Relaxed structures: LiAl

In LiAl, every Al atom was replaced by Ga, Cd or In. Each began in the structure of LiAl, and the atoms and the lattice relaxed within its symmetry.

LiAl (Fd-3m), relaxed in WC (SIESTA):
{"group": "Fd-3m", "origin": 2, "cell": {"a": 6.351}, "sites": [["Al", "8b", 0.125, 0.125, 0.625], ["Li", "8a", 0.125, 0.125, 0.125]]}

LiGa (Fd-3m), relaxed in WC (SIESTA):
{"group": "Fd-3m", "origin": 2, "cell": {"a": 6.197}, "sites": [["Ga", "8b", 0.125, 0.125, 0.625], ["Li", "8a", 0.125, 0.125, 0.125]]}

LiCd (Fd-3m), relaxed in WC (SIESTA):
{"group": "Fd-3m", "origin": 2, "cell": {"a": 6.581}, "sites": [["Cd", "8b", 0.125, 0.125, 0.625], ["Li", "8a", 0.125, 0.125, 0.125]]}

LiIn (Fd-3m), unstable to distortion according to a learned potential, relaxed in WC (SIESTA):
{"group": "Fd-3m", "origin": 2, "cell": {"a": 6.83}, "sites": [["In", "8b", 0.125, 0.125, 0.625], ["Li", "8a", 0.125, 0.125, 0.125]]}

LiCd (Fd-3m), held on the lattice of LiAl, relaxed in r2SCAN (GPAW):
{"group": "Fd-3m", "origin": 2, "cell": {"a": 6.356}, "sites": [["Cd", "8b", 0.125, 0.125, 0.625], ["Li", "8a", 0.125, 0.125, 0.125]]}

LiCd (Fd-3m), held on the lattice of LiAl, relaxed in WC (SIESTA):
{"group": "Fd-3m", "origin": 2, "cell": {"a": 6.351}, "sites": [["Cd", "8b", 0.125, 0.125, 0.625], ["Li", "8a", 0.125, 0.125, 0.125]]}
